Relaxed structures: MnAuZn6

In MnAuZn6, the spins of the Mn atoms were started parallel, alternating in sign from one plane of Mn to the next, or absent. The atoms, the lattice and the sizes of the moments relaxed in each state.

MnAuZn6 (P4/mmm), spins alternating (001) planes, relaxed in PBEsol (GPAW):
{"group": "P4/mmm", "cell": {"a": 3.878, "c": 7.412}, "sites": [["Au", "1b", 0, 0, 0.5], ["Mn", "1a", 0, 0, 0], ["Zn", "1c", 0.5, 0.5, 0], ["Zn", "1d", 0.5, 0.5, 0.5], ["Zn", "4i", 0, 0.5, 0.2397]]}

MnAuZn6 (started in P4/mmm), spins alternating (100) planes, relaxed in PBEsol (GPAW):
{"group": "Pmmm", "cell": {"a": 3.772, "b": 3.883, "c": 7.608}, "sites": [["Au", "1c", 0, 0, 0.5], ["Mn", "1a", 0, 0, 0], ["Zn", "1f", 0.5, 0.5, 0], ["Zn", "1h", 0.5, 0.5, 0.5], ["Zn", "2r", 0, 0.5, 0.2391], ["Zn", "2s", 0.5, 0, 0.2406]]}

MnAuZn6 (P4/mmm), spins alternating (110) planes, relaxed in PBEsol (GPAW):
{"group": "P4/mmm", "cell": {"a": 3.872, "c": 7.457}, "sites": [["Au", "1b", 0, 0, 0.5], ["Mn", "1a", 0, 0, 0], ["Zn", "1c", 0.5, 0.5, 0], ["Zn", "1d", 0.5, 0.5, 0.5], ["Zn", "4i", 0, 0.5, 0.2388]]}

MnAuZn6 (P4/mmm), no spin, relaxed in PBEsol (GPAW):
{"group": "P4/mmm", "cell": {"a": 3.738, "c": 7.812}, "sites": [["Au", "1b", 0, 0, 0.5], ["Mn", "1a", 0, 0, 0], ["Zn", "1c", 0.5, 0.5, 0], ["Zn", "1d", 0.5, 0.5, 0.5], ["Zn", "4i", 0, 0.5, 0.2353]]}
